Relaxed structures: Zr2TaSi2

Films of Zr2TaSi2 with (100) faces were cut to different thicknesses. Each has the bulk's composition, and bare surfaces. Indices refer to the conventional cell of the ordered crystal (P4/mbm). The in-plane lattice was held at the bulk's, and all atoms relaxed.

The (100) surface of Zr2TaSi2 (P4/mbm), 6.8 Å film, relaxed in r2SCAN:
10
Lattice="6.8585 0 0 0 3.7454 0 0 0 18.8015" pbc="T T F"
Zr 5.616 0 6.605
Si 0.859 1.873 6.782
Ta 3.432 1.873 7.712
Si 6.024 1.873 8.544
Zr 1.215 0 8.885
Zr 4.644 0 9.917
Si 2.595 1.873 10.258
Ta 0.003 1.873 11.09
Si 4.289 1.873 12.02
Zr 2.186 0 12.196

The (100) surface of Zr2TaSi2 (P4/mbm), 6.8 Å film, relaxed in PBEsol:
10
Lattice="6.8258 0 0 0 3.6964 0 0 0 18.8015" pbc="T T F"
Zr 5.563 0 6.621
Si 0.86 1.848 6.774
Ta 3.423 1.848 7.732
Si 6.001 1.848 8.543
Zr 1.217 0 8.881
Zr 4.63 0 9.921
Si 2.588 1.848 10.259
Ta 0.01 1.848 11.069
Si 4.273 1.848 12.028
Zr 2.15 0 12.18

The (100) surface of Zr2TaSi2 (P4/mbm), 10.2 Å film, relaxed in r2SCAN:
15
Lattice="6.8585 0 0 0 3.7454 0 0 0 22.2144" pbc="T T F"
Zr 5.563 0 6.599
Si 0.823 1.873 6.762
Ta 3.395 1.873 7.699
Si 5.988 1.873 8.516
Zr 1.197 0 8.863
Zr 4.631 0 9.902
Si 2.571 1.873 10.235
Ta 0 1.873 11.107
Si 4.288 1.873 11.979
Zr 2.228 0 12.312
Zr 5.662 0 13.352
Si 0.87 1.873 13.699
Ta 3.463 1.873 14.516
Si 6.035 1.873 15.453
Zr 1.295 0 15.615

The (100) surface of Zr2TaSi2 (P4/mbm), 10.2 Å film, relaxed in PBEsol:
15
Lattice="6.8258 0 0 0 3.6964 0 0 0 22.2144" pbc="T T F"
Zr 5.509 0 6.622
Si 0.818 1.848 6.761
Ta 3.38 1.848 7.723
Si 5.964 1.848 8.528
Zr 1.194 0 8.864
Zr 4.612 0 9.911
Si 2.556 1.848 10.239
Ta 0 1.848 11.107
Si 4.27 1.848 11.976
Zr 2.214 0 12.303
Zr 5.631 0 13.35
Si 0.862 1.848 13.686
Ta 3.446 1.848 14.492
Si 6.008 1.848 15.453
Zr 1.317 0 15.592

The (100) surface of Zr2TaSi2 (P4/mbm), 13.7 Å film, relaxed in r2SCAN:
20
Lattice="6.8585 0 0 0 3.7454 0 0 0 25.6273" pbc="T T F"
Zr 5.575 0 6.592
Si 0.839 1.873 6.743
Ta 3.406 1.873 7.704
Si 6.01 1.873 8.501
Zr 1.216 0 8.851
Zr 4.654 0 9.89
Si 2.586 1.873 10.235
Ta 0.012 1.873 11.097
Si 4.31 1.873 11.961
Zr 2.255 0 12.302
Zr 5.685 0 13.325
Si 0.881 1.873 13.666
Ta 3.441 1.873 14.53
Si 6.015 1.873 15.393
Zr 1.224 0 15.737
Zr 4.646 0 16.776
Si 2.58 1.873 17.126
Ta 6.835 1.873 17.923
Si 4.268 1.873 18.884
Zr 2.146 0 19.035

The (100) surface of Zr2TaSi2 (P4/mbm), 13.7 Å film, relaxed in PBEsol:
20
Lattice="6.8258 0 0 0 3.6964 0 0 0 25.6273" pbc="T T F"
Zr 5.526 0 6.622
Si 0.837 1.848 6.757
Ta 3.394 1.848 7.734
Si 5.986 1.848 8.522
Zr 1.214 0 8.865
Zr 4.634 0 9.907
Si 2.574 1.848 10.246
Ta 0.015 1.848 11.103
Si 4.292 1.848 11.968
Zr 2.243 0 12.299
Zr 5.656 0 13.328
Si 0.879 1.848 13.659
Ta 3.428 1.848 14.525
Si 5.987 1.848 15.382
Zr 1.221 0 15.721
Zr 4.627 0 16.762
Si 2.573 1.848 17.105
Ta 6.807 1.848 17.893
Si 4.25 1.848 18.871
Zr 2.113 0 19.005

The (100) surface of Zr2TaSi2 (P4/mbm), 17.1 Å film, relaxed in r2SCAN:
25
Lattice="6.8585 0 0 0 3.7454 0 0 0 29.0402" pbc="T T F"
Zr 5.56 0 6.584
Si 0.82 1.873 6.738
Ta 3.387 1.873 7.693
Si 5.99 1.873 8.495
Zr 1.195 0 8.846
Zr 4.632 0 9.884
Si 2.566 1.873 10.224
Ta 6.852 1.873 11.09
Si 4.287 1.873 11.951
Zr 2.233 0 12.293
Zr 5.659 0 13.318
Si 0.862 1.873 13.661
Ta 3.429 1.873 14.52
Si 5.997 1.873 15.379
Zr 1.199 0 15.722
Zr 4.626 0 16.747
Si 2.572 1.873 17.089
Ta 0.007 1.873 17.95
Si 4.292 1.873 18.816
Zr 2.226 0 19.157
Zr 5.663 0 20.194
Si 0.868 1.873 20.545
Ta 3.471 1.873 21.347
Si 6.038 1.873 22.302
Zr 1.299 0 22.456

The (100) surface of Zr2TaSi2 (P4/mbm), 17.1 Å film, relaxed in PBEsol:
25
Lattice="6.8258 0 0 0 3.6964 0 0 0 29.0402" pbc="T T F"
Zr 5.509 0 6.622
Si 0.818 1.848 6.758
Ta 3.376 1.848 7.734
Si 5.966 1.848 8.525
Zr 1.192 0 8.868
Zr 4.61 0 9.905
Si 2.551 1.848 10.245
Ta 6.819 1.848 11.105
Si 4.268 1.848 11.964
Zr 2.221 0 12.302
Zr 5.631 0 13.327
Si 0.857 1.848 13.663
Ta 3.413 1.848 14.52
Si 5.969 1.848 15.377
Zr 1.195 0 15.714
Zr 4.605 0 16.738
Si 2.558 1.848 17.076
Ta 0.006 1.848 17.936
Si 4.274 1.848 18.795
Zr 2.216 0 19.135
Zr 5.634 0 20.172
Si 0.86 1.848 20.515
Ta 3.45 1.848 21.306
Si 6.008 1.848 22.282
Zr 1.317 0 22.418
